Relaxed structures: InGaAs2

A uniaxial stress strained InGaAs2 along [110]. Positive strain is tensile. Indices refer to the conventional cell of the ordered crystal (P-4m2). On the cubic axes of the simpler crystal in which Ga and In aren't told apart, [110] is of the type <100>. The atoms and the rest of the lattice relaxed, so that the only stress is the imposed one.

InGaAs2 (P-4m2), +1% uniaxial strain along [110], relaxed in PBEsol:
{"group": "C222", "cell": {"a": 5.841, "b": 5.921, "c": 5.882}, "sites": [["As", "4k", 0.25, 0.25, 0.7698], ["Ga", "2b", 0, 0.5, 0], ["In", "2d", 0, 0, 0.5]]}

InGaAs2 (P-4m2), +2% uniaxial strain along [110], relaxed in PBEsol:
{"group": "C222", "cell": {"a": 5.822, "b": 5.98, "c": 5.863}, "sites": [["As", "4k", 0.25, 0.25, 0.7698], ["Ga", "2b", 0, 0.5, 0], ["In", "2d", 0, 0, 0.5]]}

InGaAs2 (P-4m2), +3% uniaxial strain along [110], relaxed in PBEsol:
{"group": "C222", "cell": {"a": 5.804, "b": 6.039, "c": 5.844}, "sites": [["As", "4k", 0.25, 0.25, 0.7697], ["Ga", "2b", 0, 0.5, 0], ["In", "2d", 0, 0, 0.5]]}

InGaAs2 (P-4m2), +3% uniaxial strain along [110], other dimensions held, relaxed in PBEsol:
{"group": "C222", "cell": {"a": 5.863, "b": 6.039, "c": 5.9}, "sites": [["As", "4k", 0.25, 0.25, 0.7694], ["Ga", "2b", 0, 0.5, 0], ["In", "2d", 0, 0, 0.5]]}
